Relaxed structures: Zn2STe

In Zn2STe, every Zn atom was replaced by Cd or Hg. Each began in the structure of Zn2STe, and the atoms and the lattice relaxed within its symmetry.

Zn2STe (P3m1), relaxed in PBEsol+D3 (GPAW):
{"group": "P3m1", "cell": {"a": 3.993, "c": 6.585}, "sites": [["S", "1b", "1/3", "2/3", 0.3775], ["Te", "1c", "2/3", "1/3", 0.8691], ["Zn", "1b", "1/3", "2/3", 0.029], ["Zn", "1c", "2/3", "1/3", 0.4745]]}

Hg2STe (P3m1), relaxed in PBEsol+D3 (GPAW):
{"group": "P3m1", "cell": {"a": 4.331, "c": 7.115}, "sites": [["Hg", "1b", "1/3", "2/3", 0.0271], ["Hg", "1c", "2/3", "1/3", 0.4748], ["S", "1b", "1/3", "2/3", 0.3801], ["Te", "1c", "2/3", "1/3", 0.8679]]}
